Relaxed structures from a DFT study of interstitial H in PbTiO3 (P4mm)

They can include metastable forms and reference structures, such as a clean host or a free molecule. Learned potentials proposed many of the starting structures, and made any amorphous part.

A periodic cell (HO36Pb12Ti12, charge +1), relaxed in r2SCAN:
61
Lattice="7.6846 -3.8423 4.4826 3.8423 7.6846 -4.4826 -3.8423 7.6846 4.4826" pbc="T T T"
Pb 3.852 7.737 -4.254
O 3.843 5.776 -2.8
Ti 5.769 5.761 -2.335
O 1.919 1.932 -0.587
O 1.953 5.766 -0.572
O 5.79 5.79 -0.573
O 1.893 9.626 -0.589
Pb 7.702 7.59 0.014
Pb 0.045 3.83 0.073
Pb 3.856 3.826 0.087
Pb 7.684 3.814 0.11
Pb -0.009 7.713 0.068
Pb 3.817 7.676 0.053
Pb -0.02 11.553 0.092
Pb 3.832 11.559 0.088
O 1.906 0.023 1.711
O 5.762 0.005 1.722
O 3.842 1.924 1.711
O 7.677 1.934 1.729
O -0.007 1.962 1.699
O 1.953 3.856 1.689
O 5.744 3.853 1.714
O 9.608 3.858 1.706
O 0.048 5.744 1.667
O 3.865 5.803 1.672
O 7.685 5.769 1.659
O 1.904 7.694 1.673
O 5.815 7.728 1.669
O -0.015 9.624 1.659
O 3.791 9.599 1.664
O 1.915 11.542 1.694
Ti -1.781 5.755 2.139
Ti 1.963 5.787 2.125
Ti 5.778 5.778 2.118
Ti 9.59 5.788 2.14
Ti 1.87 9.615 2.134
Ti 5.617 9.582 2.14
Ti 1.94 1.95 2.172
Ti 5.761 1.924 2.184
Ti 9.604 1.915 2.153
O 5.74 -1.893 3.917
O 5.742 1.935 3.942
O 1.953 1.966 3.93
O -1.806 5.773 3.896
O 1.961 5.752 3.89
O 5.763 5.775 3.88
O 1.902 9.615 3.892
O 5.645 9.594 3.899
Pb 3.829 3.938 4.434
Pb -0.001 7.699 4.599
Pb 3.823 7.707 4.606
O 5.7 0.044 6.164
O 1.906 3.843 6.183
O 5.78 3.841 6.167
O 3.839 5.738 6.171
O -0.001 5.781 6.185
O 5.752 7.692 6.173
O 3.839 2.087 6.36
Ti 1.921 5.753 6.634
Ti 5.751 5.754 6.617
H 3.825 2.968 6.782

A periodic cell (HO36Pb12Ti12, charge -1), relaxed in r2SCAN:
61
Lattice="7.6846 -3.8423 4.4826 3.8423 7.6846 -4.4826 -3.8423 7.6846 4.4826" pbc="T T T"
Pb 3.833 7.697 -4.411
O 3.818 5.729 -2.808
Ti 5.773 5.773 -2.38
Ti 1.965 9.586 -2.281
O 1.903 1.948 -0.645
O 1.901 5.757 -0.59
O 5.814 5.811 -0.617
O 1.979 9.559 -0.52
Pb 3.87 11.503 0.043
Pb 3.833 3.854 0.076
Pb 7.69 3.851 0.111
Pb 7.747 7.62 0.138
Pb 0.009 7.656 0.106
Pb 3.855 7.675 0.117
Pb 0 11.546 0.097
Pb 0.061 3.772 0.171
O 1.825 -0.047 1.503
O 3.885 2.018 1.507
O 5.743 0.015 1.656
O 0.018 1.859 1.724
O 7.678 1.92 1.652
O 1.94 3.837 1.709
O 9.606 3.823 1.684
O 5.777 3.863 1.669
O 0.006 5.775 1.688
O 3.851 5.762 1.692
O 1.923 7.679 1.685
O 5.766 7.671 1.682
O -0.004 9.603 1.657
O 3.836 9.599 1.696
O 1.907 11.536 1.683
O 7.709 5.702 1.807
Ti 5.756 1.926 2.106
Ti 9.604 1.92 2.131
Ti 1.932 5.736 2.145
Ti 1.923 9.616 2.112
Ti 5.762 9.607 2.098
Ti 5.779 5.757 2.17
Ti 2.021 1.815 2.261
H 3.076 0.752 3.004
O 5.774 -1.896 3.89
O 5.729 1.908 3.865
O 1.929 5.745 3.906
O -1.955 5.788 3.888
O 5.738 5.763 3.928
O 1.942 9.622 3.87
O 5.753 9.581 3.861
O 1.731 2.126 4.025
Pb 3.824 3.832 4.579
Pb -0.016 7.699 4.55
Pb 3.833 7.703 4.551
O 3.826 5.772 6.138
O 5.743 7.689 6.124
O 3.851 1.921 6.152
O 5.757 3.842 6.152
O 1.91 3.863 6.198
O -0.003 5.803 6.168
O 5.834 -0.021 6.287
Ti 5.764 1.914 6.622
Ti 1.914 5.779 6.609
Ti 5.753 5.769 6.567

A periodic cell (HO36Pb12Ti12, atomic moments summing to 0.8 μB), relaxed in r2SCAN:
61
Lattice="7.6846 -3.8423 4.4826 3.8423 7.6846 -4.4826 -3.8423 7.6846 4.4826" pbc="T T T"
Pb 3.839 7.68 -4.404
O 3.834 5.75 -2.809
Ti 5.77 5.754 -2.358
O 1.919 1.936 -0.614
O 1.919 5.759 -0.589
O 5.801 5.775 -0.601
O 1.96 9.577 -0.556
Pb 0.018 3.828 0.104
Pb 3.837 3.849 0.082
Pb 7.683 3.846 0.098
Pb 0.003 7.676 0.1
Pb 3.845 7.678 0.108
Pb -0.004 11.533 0.097
Pb 3.857 11.514 0.076
Pb 7.738 7.629 0.204
O 1.864 -0.01 1.61
O 3.854 1.976 1.613
O 5.747 0.014 1.661
O 0.008 1.906 1.688
O 7.685 1.918 1.673
O 1.92 3.84 1.684
O 9.608 3.837 1.685
O 5.773 3.853 1.681
O 7.697 5.742 1.732
O -0.002 5.766 1.685
O 3.844 5.757 1.691
O 1.92 7.68 1.687
O 5.766 7.678 1.682
O -0.001 9.599 1.67
O 3.84 9.598 1.694
O 1.912 11.529 1.686
Ti 5.773 1.926 2.127
Ti 9.61 1.919 2.133
Ti 1.921 5.757 2.141
Ti 1.921 9.611 2.131
Ti 5.758 9.613 2.128
Ti 1.933 1.91 2.181
Ti 9.635 5.743 2.169
Ti 5.757 5.754 2.156
H 3.224 0.595 2.897
O 5.738 -1.876 3.897
O 5.757 1.901 3.884
O 1.803 2.048 3.944
O -1.94 5.791 3.894
O 1.92 5.754 3.9
O 5.749 5.762 3.913
O 1.925 9.617 3.889
O 5.768 9.595 3.886
Pb 0.001 7.687 4.546
Pb 3.835 3.847 4.585
Pb 3.839 7.691 4.569
O 5.758 7.687 6.146
O 5.784 -0.009 6.212
O 3.843 1.918 6.153
O 5.754 3.843 6.16
O 1.91 3.856 6.189
O -0.007 5.786 6.156
O 3.829 5.771 6.161
Ti 5.766 1.929 6.622
Ti 1.91 5.782 6.617
Ti 5.758 5.769 6.596

A periodic cell (HO36Pb12Ti12, charge +1), relaxed in r2SCAN:
61
Lattice="7.6846 -3.8423 4.4826 3.8423 7.6846 -4.4826 -3.8423 7.6846 4.4826" pbc="T T T"
O 3.868 5.794 -2.814
H 4.697 7.666 -2.407
Ti 5.769 5.627 -2.321
O 1.924 1.919 -0.597
O 5.742 5.641 -0.562
O 1.948 5.787 -0.606
O 1.936 9.582 -0.611
Pb 7.645 3.832 0.112
Pb -0.018 3.853 0.072
Pb 3.834 3.861 0.086
Pb -0.026 7.685 0.067
Pb 7.687 7.676 0.099
Pb -0.023 11.52 0.059
Pb 3.832 11.507 0.071
Pb 3.801 7.673 0.153
O 9.62 3.842 1.615
O 5.748 0.005 1.661
O 0.02 1.903 1.677
O 3.792 1.871 1.716
O 7.68 1.917 1.693
O 5.723 3.824 1.701
O 1.908 3.886 1.703
O 7.681 5.739 1.666
O 0 5.769 1.679
O 3.828 5.773 1.707
O 1.907 7.685 1.68
O 5.766 7.681 1.67
O -0.002 9.591 1.669
O 3.824 9.594 1.694
O 1.906 11.485 1.684
O 1.815 0.004 1.901
Ti 5.757 1.914 2.14
Ti 9.625 1.929 2.12
Ti 5.764 5.758 2.132
Ti 9.623 5.756 2.116
Ti 5.752 9.6 2.086
Ti 1.927 2.055 2.18
Ti 1.903 5.794 2.164
Ti 1.893 9.579 2.152
O 5.788 -1.937 3.867
O 5.767 1.9 3.898
O 1.901 2.04 3.941
O -1.931 5.77 3.881
O 1.874 5.81 3.925
O 5.786 5.776 3.89
O 1.864 9.569 3.913
O 5.812 9.636 3.856
Pb 7.505 11.529 4.325
Pb 0.012 7.702 4.535
Pb 3.857 3.853 4.576
Pb 3.856 7.692 4.589
O 5.757 -0.009 6.143
O 3.836 1.93 6.142
O 5.783 7.698 6.149
O 5.754 3.847 6.16
O 1.904 3.861 6.167
O -0.046 5.806 6.18
O 3.835 5.776 6.162
Ti 5.765 1.923 6.61
Ti 1.903 5.781 6.579
Ti 5.767 5.769 6.615

A periodic cell (HO36Pb12Ti12, charge +1), relaxed in r2SCAN:
61
Lattice="7.6846 -3.8423 4.4826 3.8423 7.6846 -4.4826 -3.8423 7.6846 4.4826" pbc="T T T"
Pb 3.846 7.7 -4.354
O 3.874 5.771 -2.757
Ti 5.776 5.803 -2.226
O 1.896 5.737 -0.616
O 1.899 9.652 -0.617
O 1.919 1.96 -0.549
O 5.762 5.796 -0.439
Pb 3.748 3.822 0.065
Pb 7.769 3.816 0.053
Pb -0.004 3.878 0.097
Pb -0.01 7.724 0.073
Pb 3.768 7.779 0.058
Pb 3.847 11.569 0.124
Pb 0.165 11.659 0.122
O 5.753 3.862 1.636
O 3.816 5.786 1.595
O 7.695 5.778 1.583
O 5.744 0.03 1.699
O -0.004 1.94 1.698
O 3.822 1.943 1.704
O 7.671 1.934 1.663
O 9.604 3.849 1.679
O 1.907 3.868 1.694
O -0.006 5.799 1.672
O 1.913 7.718 1.655
O 5.763 7.705 1.673
O -0.007 9.632 1.688
O 3.829 9.627 1.688
O 1.922 11.567 1.743
O 1.91 0.011 1.77
Ti 5.753 5.783 1.777
Ti 9.6 1.907 2.114
Ti 5.738 1.972 2.134
Ti 1.903 5.796 2.117
Ti 9.597 5.798 2.099
Ti 1.897 9.619 2.149
Ti 5.766 9.63 2.128
Ti 1.903 1.958 2.178
O 5.774 5.692 3.723
O 5.805 -1.913 3.925
O 1.9 1.98 3.936
O 5.756 1.987 3.892
O -1.931 5.781 3.88
O 1.919 5.824 3.88
O 1.913 9.558 3.911
O 5.785 9.641 3.887
H 5.751 6.603 4.054
Pb 3.899 0.096 4.544
Pb 3.818 3.889 4.57
Pb -0.048 7.684 4.62
Pb 3.661 7.779 4.584
O 5.75 0.042 6.146
O 3.839 1.957 6.148
O 5.765 7.682 6.104
O 1.904 3.878 6.179
O 5.756 3.893 6.158
O -0.019 5.788 6.24
O 3.837 5.794 6.171
Ti 5.763 1.972 6.597
Ti 1.933 5.78 6.652
Ti 5.757 5.797 6.658

A periodic cell (HO36Pb12Ti12, charge -1), relaxed in r2SCAN:
61
Lattice="7.6846 -3.8423 4.4826 3.8423 7.6846 -4.4826 -3.8423 7.6846 4.4826" pbc="T T T"
Pb 3.847 7.651 -4.443
O 3.818 5.755 -2.825
Ti 5.757 5.724 -2.366
H 5.896 8.097 -1.047
O 1.937 1.949 -0.635
O 1.935 5.739 -0.595
O 5.748 5.674 -0.599
O 1.91 9.564 -0.583
Pb 7.659 3.819 0.093
Pb 7.708 7.639 0.081
Pb 0.003 7.678 0.11
Pb 3.845 7.654 0.098
Pb -0.012 11.531 0.059
Pb 0.074 3.782 0.165
Pb 3.779 3.794 0.15
O 1.886 -0.099 1.403
O 5.764 7.681 1.62
O -0.006 9.616 1.643
O 5.749 0.013 1.689
O 7.668 1.916 1.681
O 5.729 3.819 1.719
O 9.596 3.824 1.666
O 1.92 3.864 1.7
O 7.684 5.73 1.687
O 0.003 5.77 1.677
O 3.842 5.776 1.691
O 1.893 7.689 1.703
O 3.819 9.616 1.679
O 1.882 11.529 1.674
O 0.05 1.848 1.781
O 3.786 1.858 1.799
Ti 9.609 1.912 2.127
Ti 1.914 5.731 2.146
Ti 9.618 5.739 2.144
Ti 5.762 5.761 2.122
Ti 1.911 9.607 2.128
Ti 5.753 9.622 2.063
Ti 5.758 1.904 2.182
Ti 1.918 1.707 2.344
O -1.962 5.757 3.842
O 5.752 9.563 3.831
O 5.786 -1.897 3.94
O 5.789 1.889 3.934
O 1.914 5.724 3.916
O 5.78 5.815 3.875
O 1.902 9.619 3.892
O 1.868 2.392 4.08
Pb 0.019 3.849 4.514
Pb 3.772 3.852 4.534
Pb -0.027 7.665 4.561
Pb 3.831 7.698 4.573
O 3.849 1.911 6.127
O 5.752 7.697 6.121
O 5.813 -0.036 6.218
O 5.775 3.854 6.174
O 0 5.782 6.211
O 3.832 5.799 6.17
O 1.936 3.885 6.265
Ti 5.756 1.916 6.575
Ti 5.757 5.763 6.578
Ti 1.922 5.778 6.659

A periodic cell (HO69Pb23Ti23, charge +1), relaxed in r2SCAN:
116
Lattice="-11.5269 3.8423 0 0 -11.5269 4.4826 -3.8423 7.6846 8.9651" pbc="T T T"
Pb -11.53 3.886 0.203
O -3.852 -1.921 1.709
O -9.608 0.003 1.697
O -5.766 0.001 1.71
O -1.928 0.002 1.705
O -11.532 1.926 1.688
O -7.683 1.931 1.713
O -3.844 1.931 1.695
O -9.609 3.849 1.697
Ti -1.933 -1.93 2.15
Ti -9.605 1.918 2.145
Ti -5.766 1.926 2.145
Ti -1.937 1.93 2.142
Ti -9.613 -1.922 2.151
Ti -5.771 -1.923 2.157
O -9.616 -5.773 3.9
O -5.765 -5.766 3.907
O -1.919 -5.766 3.904
O -9.616 -1.922 3.909
O -5.774 -1.922 3.917
O -1.923 -1.922 3.909
O -9.607 1.933 3.905
O -5.742 1.947 3.909
O -1.958 1.951 3.904
O -9.625 5.777 3.903
Pb -3.845 3.76 4.514
Pb -7.678 -7.678 4.6
Pb -3.841 -7.672 4.589
Pb -11.533 -3.828 4.59
Pb -7.685 -3.846 4.59
Pb -3.846 -3.85 4.58
Pb -11.535 -0.001 4.588
Pb -7.692 0.005 4.585
Pb -3.853 -0.017 4.581
Pb -11.54 3.84 4.587
Pb -7.72 3.828 4.56
O -3.852 1.923 6.141
O -5.756 -7.68 6.186
O -1.923 -7.68 6.181
O -11.533 -5.764 6.178
O -7.685 -5.759 6.192
O -3.842 -5.756 6.176
O -9.613 -3.84 6.17
O -5.76 -3.84 6.176
O -1.931 -3.838 6.178
O -11.529 -1.912 6.183
O -7.688 -1.919 6.161
O -3.846 -1.92 6.167
O -9.599 0.01 6.167
O -5.775 0.013 6.168
O -11.535 1.92 6.167
O -7.685 1.961 6.165
O -9.639 3.85 6.162
O -13.452 3.854 6.171
O -5.715 3.878 6.154
O -7.743 5.749 6.152
O -11.56 5.801 6.161
O -13.507 7.723 6.156
Ti -9.598 -5.751 6.629
Ti -5.76 -5.761 6.641
Ti -1.923 -5.758 6.64
Ti -9.606 -1.913 6.617
Ti -5.772 -1.912 6.6
Ti -1.921 -1.913 6.61
Ti -9.614 1.927 6.619
Ti -5.766 1.934 6.609
Ti -5.911 5.741 6.62
Ti -13.473 5.778 6.616
Ti -9.659 5.769 6.623
O -5.74 -5.742 8.399
O -13.469 -1.91 8.398
O -9.591 -1.923 8.374
O -5.747 -1.94 8.364
O -13.467 1.904 8.373
O -9.618 1.918 8.377
O -5.761 1.935 8.366
O -5.881 5.748 8.377
O -13.468 5.779 8.372
O -9.628 5.762 8.381
O -13.34 9.6 8.381
Pb -3.845 -3.74 8.901
Pb -11.502 -3.846 9.04
Pb -7.695 -3.823 9.05
Pb -11.508 0.023 9.06
Pb -7.678 0.011 9.079
Pb -3.842 0.025 9.078
Pb -11.536 3.845 9.091
Pb -7.702 3.839 9.089
Pb -3.85 3.849 9.072
Pb -11.525 7.682 9.095
Pb -7.693 7.679 9.083
O -5.772 -3.858 10.649
O -3.84 -1.951 10.626
O -11.473 -1.933 10.636
O -7.665 -1.92 10.645
O -13.439 -0.018 10.649
O -3.845 1.933 10.647
O -9.598 -3.84 10.652
O -9.599 -0.001 10.655
O -5.752 -0.005 10.652
O -11.53 1.916 10.652
O -7.684 1.916 10.66
O -13.461 3.837 10.661
O -9.617 3.841 10.666
O -5.766 3.843 10.655
O -11.537 5.759 10.668
O -3.845 -5.616 10.835
Ti -13.306 -1.937 11.107
Ti -9.557 -1.917 11.113
Ti -5.747 -1.936 11.11
Ti -13.454 1.903 11.107
Ti -9.608 1.921 11.115
Ti -5.765 1.919 11.112
H -3.853 -4.722 11.226
O -9.59 -1.918 12.871
O -5.756 -1.924 12.868

A periodic cell (HO69Pb23Ti23, charge -1), relaxed in r2SCAN:
116
Lattice="-11.5269 3.8423 0 0 -11.5269 4.4826 -3.8423 7.6846 8.9651" pbc="T T T"
Pb -11.533 3.867 0.078
O -9.702 3.798 1.514
O -3.844 -1.922 1.669
O -9.597 0.004 1.67
O -5.765 0.008 1.665
O -1.934 -0.004 1.689
O -11.541 1.893 1.68
O -7.688 1.94 1.666
O -3.838 1.928 1.685
Ti -9.605 -1.914 2.127
Ti -5.757 -1.91 2.124
Ti -1.913 -1.921 2.132
Ti -9.606 1.929 2.108
Ti -5.76 1.931 2.121
Ti -1.89 1.913 2.152
H -8.428 4.585 2.98
O -9.618 -5.754 3.85
O -5.736 -5.761 3.867
O -1.924 -5.767 3.893
O -9.61 -1.909 3.885
O -5.74 -1.895 3.88
O -1.917 -1.923 3.891
O -5.758 1.916 3.881
O -1.901 1.911 3.915
O -9.582 1.958 3.869
O -9.796 5.964 4.016
Pb -7.696 -7.673 4.551
Pb -3.823 -7.691 4.586
Pb -11.471 -3.897 4.648
Pb -7.698 -3.834 4.55
Pb -3.834 -3.84 4.574
Pb -11.513 -0.016 4.593
Pb -7.679 -0.002 4.61
Pb -3.829 -0.003 4.583
Pb -11.517 3.848 4.599
Pb -7.632 3.788 4.636
Pb -3.835 3.837 4.607
O -7.64 -5.664 5.992
O -5.779 -7.676 6.149
O -3.84 -5.769 6.146
O -5.73 -3.825 6.149
O -1.916 -7.692 6.182
O -11.522 -5.795 6.196
O -9.567 -3.843 6.186
O -1.916 -3.848 6.155
O -11.521 -1.93 6.18
O -7.67 -1.903 6.163
O -3.824 -1.917 6.161
O -9.614 -0.009 6.162
O -5.732 -0.008 6.163
O -11.521 1.907 6.169
O -3.833 1.891 6.168
O -13.427 3.836 6.171
O -9.607 3.828 6.171
O -11.538 5.771 6.196
O -7.674 5.764 6.163
O -13.478 7.68 6.18
O -7.67 1.851 6.27
O -5.694 3.828 6.266
Ti -5.767 -5.758 6.58
Ti -1.921 -5.768 6.615
Ti -9.594 -1.952 6.625
Ti -5.751 -1.924 6.614
Ti -1.912 -1.925 6.619
Ti -9.602 1.908 6.642
Ti -13.447 5.765 6.63
Ti -9.607 5.768 6.592
Ti -5.762 5.761 6.642
Ti -9.507 -5.859 6.732
Ti -5.745 1.904 6.664
O -5.801 -5.782 8.341
O -13.478 -1.905 8.371
O -9.595 -1.946 8.387
O -5.761 -1.923 8.374
O -13.442 1.912 8.38
O -9.627 1.913 8.399
O -5.728 1.884 8.42
O -13.454 5.765 8.389
O -9.598 5.761 8.354
O -5.779 5.763 8.397
O -13.462 9.582 8.361
Pb -11.491 -3.878 9.021
Pb -7.694 -3.851 9.077
Pb -3.856 -3.853 9.064
Pb -11.531 -0.016 9.071
Pb -7.68 -0.008 9.066
Pb -3.842 -0.003 9.07
Pb -7.682 3.85 9.067
Pb -3.845 3.846 9.066
Pb -11.521 3.852 9.061
Pb -11.526 7.689 9.053
Pb -7.678 7.695 9.068
O -3.85 -5.745 10.635
O -7.683 -1.919 10.649
O -3.848 -1.919 10.63
O -13.455 -0.001 10.63
O -9.601 0 10.638
O -5.763 -0.003 10.646
O -11.524 1.918 10.633
O -7.681 1.916 10.63
O -13.443 3.85 10.63
O -9.603 3.848 10.635
O -5.78 3.835 10.646
O -11.522 5.771 10.637
O -9.605 -3.826 10.679
O -5.765 -3.843 10.658
O -11.529 -1.903 10.676
O -3.839 1.925 10.651
Ti -13.447 -1.931 11.089
Ti -9.61 -1.918 11.109
Ti -5.765 -1.921 11.1
Ti -13.451 1.921 11.065
Ti -9.599 1.922 11.078
Ti -5.76 1.917 11.101
O -9.598 -1.91 12.869
O -5.769 -1.908 12.858

A periodic cell (HO69Pb23Ti23, atomic moments summing to 0.7 μB), relaxed in r2SCAN:
116
Lattice="-11.5269 3.8423 0 0 -11.5269 4.4826 -3.8423 7.6846 8.9651" pbc="T T T"
Pb -11.537 3.853 0.09
O -9.66 3.835 1.604
O -3.846 -1.914 1.678
O -9.605 0.005 1.676
O -5.772 0.014 1.685
O -1.926 0.006 1.683
O -11.536 1.914 1.683
O -7.694 1.938 1.663
O -3.849 1.934 1.692
Ti -9.607 -1.915 2.131
Ti -5.764 -1.911 2.132
Ti -1.922 -1.914 2.133
Ti -9.609 1.921 2.122
Ti -5.775 1.939 2.128
Ti -1.918 1.925 2.138
H -8.246 4.39 2.88
O -9.611 -5.757 3.876
O -5.756 -5.76 3.882
O -1.922 -5.759 3.892
O -9.606 -1.914 3.889
O -5.759 -1.91 3.889
O -1.924 -1.913 3.893
O -9.585 1.941 3.881
O -1.916 1.919 3.896
O -5.793 1.956 3.891
O -9.703 5.866 3.926
Pb -7.686 -7.677 4.546
Pb -3.837 -7.681 4.581
Pb -11.515 -3.85 4.589
Pb -7.686 -3.832 4.565
Pb -3.842 -3.835 4.578
Pb -11.529 0.001 4.583
Pb -7.686 -0.005 4.585
Pb -3.835 -0.001 4.583
Pb -11.529 3.847 4.591
Pb -3.833 3.847 4.587
Pb -7.637 3.796 4.695
O -5.774 -7.672 6.142
O -7.672 -5.703 6.086
O -1.917 -7.683 6.165
O -11.523 -5.762 6.168
O -3.84 -5.761 6.156
O -9.6 -3.844 6.162
O -5.746 -3.832 6.159
O -1.92 -3.839 6.159
O -11.524 -1.917 6.162
O -7.681 -1.916 6.16
O -3.837 -1.913 6.16
O -9.608 0.001 6.162
O -5.753 0 6.161
O -11.527 1.921 6.165
O -7.678 1.898 6.207
O -3.838 1.914 6.164
O -13.445 3.844 6.163
O -9.603 3.841 6.166
O -5.739 3.839 6.206
O -11.531 5.763 6.18
O -7.682 5.765 6.161
O -13.456 7.684 6.169
Ti -9.595 -5.77 6.648
Ti -5.756 -5.755 6.599
Ti -1.918 -5.76 6.61
Ti -9.602 -1.926 6.615
Ti -5.759 -1.92 6.616
Ti -1.921 -1.919 6.618
Ti -9.616 1.915 6.63
Ti -5.743 1.905 6.644
Ti -13.447 5.765 6.626
Ti -9.611 5.776 6.614
Ti -5.758 5.779 6.63
O -5.78 -5.783 8.358
O -13.456 -1.916 8.368
O -9.599 -1.928 8.373
O -5.763 -1.919 8.374
O -13.449 1.92 8.376
O -9.619 1.918 8.385
O -5.747 1.906 8.398
O -13.451 5.765 8.383
O -9.605 5.772 8.371
O -5.77 5.775 8.384
O -13.452 9.602 8.369
Pb -11.518 -3.846 9.053
Pb -7.688 -3.838 9.069
Pb -3.848 -3.839 9.064
Pb -11.531 -0.004 9.07
Pb -7.686 0.001 9.069
Pb -3.843 0.002 9.072
Pb -11.528 3.848 9.067
Pb -3.848 3.85 9.069
Pb -7.686 3.85 9.07
Pb -11.529 7.691 9.059
Pb -7.689 7.699 9.073
O -3.846 -5.756 10.642
O -5.764 -3.838 10.648
O -7.687 -1.917 10.646
O -3.848 -1.918 10.639
O -13.453 0.002 10.64
O -9.605 0.003 10.644
O -5.766 0.002 10.649
O -11.528 1.923 10.642
O -7.685 1.925 10.641
O -3.843 1.928 10.649
O -13.448 3.849 10.64
O -9.605 3.85 10.642
O -5.773 3.846 10.648
O -11.527 5.77 10.642
O -9.601 -3.833 10.66
O -11.527 -1.912 10.654
Ti -13.449 -1.92 11.095
Ti -9.607 -1.915 11.104
Ti -5.766 -1.917 11.1
Ti -13.452 1.925 11.089
Ti -9.606 1.926 11.091
Ti -5.764 1.924 11.099
O -9.607 -1.912 12.862
O -5.768 -1.917 12.859

A periodic cell (HO36Pb12Ti12, charge +1), relaxed in r2SCAN:
61
Lattice="7.6846 -3.8423 4.4826 3.8423 7.6846 -4.4826 -3.8423 7.6846 4.4826" pbc="T T T"
Pb 3.804 7.604 -4.4
O 3.837 5.751 -2.775
Ti 5.768 5.764 -2.35
O 1.918 5.809 -0.551
O 5.799 5.771 -0.588
O 1.963 9.595 -0.581
O 1.926 1.913 -0.437
Pb 7.673 3.809 0.119
Pb -0.045 3.932 0.062
Pb 3.904 3.916 0.062
Pb 7.81 7.499 0.105
Pb -0.02 7.703 0.136
Pb 3.815 7.691 0.102
Pb -0.002 11.496 0.148
Pb 3.832 11.517 0.107
O 1.909 -0.004 1.638
O -0.015 1.932 1.623
O 1.906 3.867 1.59
O 5.748 -0.011 1.694
O 3.833 1.921 1.656
O 7.684 1.906 1.715
O 9.607 3.835 1.702
O 5.76 3.85 1.679
O -0.027 5.772 1.694
O 3.845 5.759 1.677
O 7.692 5.76 1.688
O 1.92 7.69 1.701
O 5.76 7.699 1.694
O 3.853 9.604 1.712
O 1.913 11.519 1.72
Ti 1.916 1.932 1.793
O -0.015 9.591 1.767
Ti 5.754 1.931 2.133
Ti 9.629 5.742 2.145
Ti 1.913 5.763 2.116
Ti 5.756 5.788 2.145
Ti 9.6 1.923 2.174
Ti 1.938 9.602 2.178
Ti 5.768 9.588 2.211
Ti -1.911 9.609 2.259
O 1.808 2.024 3.728
O 5.69 -1.895 3.923
O 5.756 1.936 3.891
O -1.979 5.737 3.902
O 1.935 5.735 3.881
O 5.745 5.763 3.904
O 1.953 9.592 3.937
O 5.787 9.567 3.969
H 2.583 1.617 4.143
Pb 3.891 3.935 4.61
Pb 0.068 7.619 4.551
Pb 3.858 7.673 4.628
O 3.806 1.932 6.145
O 5.745 -0.002 6.154
O 1.908 3.837 6.209
O 5.741 3.865 6.226
O -0.003 5.765 6.157
O 3.847 5.759 6.239
O 5.759 7.663 6.258
Ti 5.719 1.919 6.628
Ti 1.912 5.742 6.639

A periodic cell (HO36Pb12Ti12, charge -1), relaxed in r2SCAN:
61
Lattice="7.6846 -3.8423 4.4826 3.8423 7.6846 -4.4826 -3.8423 7.6846 4.4826" pbc="T T T"
O 3.905 5.829 -2.82
Ti 5.752 5.78 -2.137
O 5.739 7.604 -1.738
O 1.899 2.212 -0.824
O 1.949 5.685 -0.626
O 1.939 9.597 -0.59
O 5.757 5.397 -0.402
Pb 0.016 0.036 0.006
Pb 0.07 11.619 0.036
Pb 0.05 3.816 0.086
Pb 3.783 3.788 0.119
Pb 7.653 3.81 0.106
Pb 0.006 7.703 0.073
Pb 3.83 7.694 0.082
Pb 7.669 7.68 0.076
Pb 3.808 11.576 0.083
H 1.894 0.552 0.692
O 5.733 0.019 1.644
O -0.005 5.777 1.632
O 5.752 7.672 1.613
O 0.004 9.625 1.575
O 0.008 1.864 1.695
O 7.676 1.889 1.699
O 1.878 3.826 1.715
O 9.61 3.83 1.687
O 3.819 5.743 1.72
O 7.684 5.723 1.693
O 1.873 7.682 1.696
O 3.821 9.606 1.669
O 1.909 11.529 1.665
O 3.794 1.867 1.766
O 5.744 3.791 1.795
Ti 5.747 9.625 2.043
Ti 9.623 1.937 2.1
Ti 5.75 5.747 2.112
Ti 1.901 5.751 2.133
Ti 9.602 5.772 2.133
Ti 1.899 9.636 2.097
Ti 1.89 1.831 2.235
Ti 5.747 1.904 2.189
O -1.918 5.831 3.803
O 5.784 9.618 3.802
O 5.781 -1.894 3.872
O 5.756 1.87 3.945
O 1.857 5.757 3.898
O 5.762 5.812 3.873
O 1.885 9.641 3.866
O 1.878 2.137 4.018
Pb 3.779 3.865 4.524
Pb -0.062 7.718 4.513
Pb 3.812 7.743 4.513
O 5.797 7.765 5.967
O 3.831 1.943 6.112
O 5.756 3.877 6.102
O 3.803 5.824 6.074
O 5.775 -0.014 6.211
O 1.885 3.901 6.169
O -0.075 5.852 6.191
Ti 5.75 5.847 6.424
Ti 5.762 1.95 6.528
Ti 1.895 5.807 6.595

A periodic cell (HO36Pb12Ti12, charge +1), relaxed in HSE06:
61
Lattice="7.6846 -3.8423 4.4826 3.8423 7.6846 -4.4826 -3.8423 7.6846 4.4826" pbc="T T T"
Pb 3.846 7.731 -4.24
O 3.841 5.775 -2.795
Ti 5.771 5.761 -2.334
O 1.92 1.933 -0.616
O 1.945 5.766 -0.602
O 5.793 5.79 -0.609
O 1.894 9.631 -0.621
Pb 0.041 3.826 0.108
Pb 3.86 3.828 0.125
Pb 7.682 3.815 0.147
Pb 7.698 7.589 0.051
Pb -0.008 7.718 0.105
Pb 3.816 7.679 0.089
Pb -0.023 11.554 0.135
Pb 3.835 11.559 0.127
O 1.907 0.02 1.704
O 5.766 0.004 1.719
O 3.845 1.924 1.704
O 7.676 1.938 1.725
O -0.005 1.956 1.695
O 1.954 3.854 1.681
O 5.745 3.856 1.71
O 9.61 3.859 1.704
O 0.048 5.745 1.666
O 3.862 5.805 1.666
O 7.682 5.773 1.66
O 1.904 7.694 1.667
O 5.808 7.731 1.666
O -0.017 9.622 1.662
O 3.791 9.599 1.665
O 1.913 11.543 1.689
Ti -1.773 5.752 2.146
Ti 1.962 5.786 2.123
Ti 5.774 5.78 2.124
Ti 9.59 5.789 2.146
Ti 1.871 9.615 2.14
Ti 5.609 9.585 2.148
Ti 1.944 1.947 2.171
Ti 5.76 1.925 2.183
Ti 9.602 1.919 2.161
O 5.753 5.771 3.848
O 5.74 -1.896 3.883
O 5.737 1.938 3.902
O 1.962 1.965 3.888
O -1.798 5.764 3.865
O 1.969 5.751 3.851
O 1.9 9.614 3.86
O 5.639 9.594 3.868
Pb 3.83 3.959 4.459
Pb 0.003 7.7 4.636
Pb 3.822 7.714 4.644
O 5.709 0.042 6.16
O 1.909 3.84 6.179
O 5.778 3.837 6.164
O 3.838 5.74 6.162
O 0.002 5.779 6.18
O 5.747 7.693 6.177
O 3.839 2.084 6.365
Ti 1.922 5.753 6.639
Ti 5.749 5.752 6.628
H 3.83 2.956 6.783
